Crystal record: InAl7As5P3 (R3m)

InAl7As5P3 was modelled from InAl7As5Sb3 (R3m; itself made from AlAs by substitution) by replacing Sb by P.

Our DFT code relaxed the cell in r2SCAN, with our DFT code's soft PAW datasets, plane waves to 500 eV, Gaussian smearing of 0.02 eV. That geometry also served for the hybrid HSE06 (VASP). A copy was also relaxed with PBEsol (our DFT code) and the hybrid PBE0+SOC (our DFT code).

Computing times, on virtual CPUs of a shared Intel Xeon server
Method | k-points | One run
r2SCAN (our DFT code) | 7×7×7 | 3.8 min on 4 CPUs
PBEsol (our DFT code) | 7×7×7 | 2.6 min on 4 CPUs
OFR2 (VASP) | 7×7×7 | not given
HSE06 (VASP) | 4×4×4 | not given
PBE0+SOC (our DFT code) | 4×4×4 | 12 min on 16 CPUs
One run is the wall time to compute the 16-atom cell from scratch, at fixed geometry with those k-points, plus any analysis of its bands, orbitals and charges, which differs between methods. Semilocal runs correct the energies, forces and stresses of PBE0+SOC (our DFT code) for a coarse k-mesh, and a single run's time leaves them out.

The formation energy's elemental references include orthorhombic P. PBE0 is a global hybrid on PBE. PBE0 typically makes a semiconductor's gap 0.5 eV too wide.

Trigonal, R3m (No. 160, hexagonal axes), with a = 3.995 Å, c = 78.510 Å
Al 3a (0, 0, 0.6232), 3a (0, 0, 0.2480), 3a (0, 0, 0.8751), 3a (0, 0, 0.4999), 3a (0, 0, 0.1247), 3a (0, 0, 0.7517), 3a (0, 0, 0.3765)
As 3a (0, 0, 0.6542), 3a (0, 0, 0.2794), 3a (0, 0, 0.5311), 3a (0, 0, 0.1560), 3a (0, 0, 0.4078)
In 3a (0, 0, 0.0014)
P 3a (0, 0, 0.9053), 3a (0, 0, 0.7820), 3a (0, 0, 0.0339)

In has 3 As at 2.55 and 1 P at 2.55 Å.

Band gap (eV): r2SCAN gives 1.05, HSE06 gives 1.36, PBEsol gives 0.62, PBE0+SOC gives 1.88
Formation energy (eV/atom): r2SCAN gives −0.617, PBEsol gives −0.433
Volume per atom (Å³): r2SCAN gives 22.61, PBEsol gives 22.51, PBE0+SOC gives 22.59
Harmonic-mean electron mass (m_e): r2SCAN gives 0.331
Harmonic-mean hole mass (m_e): r2SCAN gives 0.33
Highest TO phonon at Γ (cm⁻¹): r2SCAN gives 457, PBEsol gives 446

In r2SCAN the gap is indirect; the valence edge is mainly As p.

At 0 K, r2SCAN finds no imaginary vibration at the zone centre.